Relaxed structures: Ru3Rh

In Ru3Rh, every Rh atom was replaced by Co or Ir. Each began in the structure of Ru3Rh, and the atoms and the lattice relaxed within its symmetry.

Ru3Rh (R-3m), relaxed in PBEsol (VASP):
{"group": "R-3m", "cell": {"a": 2.664, "c": 26.15}, "sites": [["Rh", "3a", 0, 0, 0], ["Ru", "3b", 0, 0, 0.5], ["Ru", "6c", 0, 0, 0.249]]}

Ru3Co (R-3m), spin-polarized, relaxed in PBEsol (VASP):
{"group": "R-3m", "cell": {"a": 2.634, "c": 25.402}, "sites": [["Co", "3a", 0, 0, 0], ["Ru", "3b", 0, 0, 0.5], ["Ru", "6c", 0, 0, 0.2521]]}

Ru3Ir (R-3m), relaxed in PBEsol (VASP):
{"group": "R-3m", "cell": {"a": 2.674, "c": 26.234}, "sites": [["Ir", "3a", 0, 0, 0], ["Ru", "3b", 0, 0, 0.5], ["Ru", "6c", 0, 0, 0.2488]]}

Ru3Co (R-3m), held on the lattice of Ru3Rh, spin-polarized, relaxed in PBEsol (VASP):
{"group": "R-3m", "cell": {"a": 2.664, "c": 26.15}, "sites": [["Co", "3a", 0, 0, 0], ["Ru", "3b", 0, 0, 0.5], ["Ru", "6c", 0, 0, 0.2513]]}
